Relaxed structures: WMo2

Films of WMo2 with (100) faces were cut to different thicknesses. Each has the bulk's composition, and bare surfaces. The in-plane lattice was held at the bulk's, and all atoms relaxed.

WMo2 (Fmmm), relaxed in PBEsol (VASP):
{"group": "Fmmm", "cell": {"a": 3.139, "b": 4.439, "c": 13.335}, "sites": [["Mo", "8i", 0, 0, 0.333], ["W", "4a", 0, 0, 0]]}

The (100) surface of WMo2 (Fmmm), 4.7 Å film, relaxed in PBEsol (VASP):
9
Lattice="4.4386 0 0 -2.2193 6.6675 0 0 0 16.1385" pbc="T T F"
Mo 0 2.049 6.608
Mo 2.219 4.619 6.608
W 2.219 0 6.662
W 0 0 8.069
Mo 2.219 2.288 8.069
Mo 0 4.38 8.069
W 2.219 0 9.476
Mo 0 2.049 9.531
Mo 2.219 4.619 9.531

The (100) surface of WMo2 (Fmmm), 6.3 Å film, relaxed in PBEsol (VASP):
12
Lattice="4.4386 0 0 -2.2193 6.6675 0 0 0 17.7078" pbc="T T F"
Mo 0 2.13 6.649
Mo 2.219 4.538 6.649
W 2.219 0 6.656
W 0 0 8.039
Mo 2.219 2.254 7.992
Mo 0 4.413 7.992
W 2.219 0 9.669
Mo 0 2.254 9.716
Mo 2.219 4.413 9.716
W 0 0 11.052
Mo 2.219 2.13 11.059
Mo 0 4.538 11.059

The (100) surface of WMo2 (Fmmm), 7.8 Å film, relaxed in PBEsol (VASP):
15
Lattice="4.4386 0 0 -2.2193 6.6675 0 0 0 19.2771" pbc="T T F"
Mo 0 2.055 6.621
Mo 2.219 4.612 6.621
W 2.219 0 6.659
Mo 2.219 2.248 8.029
Mo 0 4.42 8.029
W 0 0 8.087
W 2.219 0 9.639
Mo 0 2.239 9.639
Mo 2.219 4.428 9.639
W 0 0 11.19
Mo 2.219 2.248 11.249
Mo 0 4.42 11.249
W 2.219 0 12.619
Mo 0 2.055 12.656
Mo 2.219 4.612 12.656
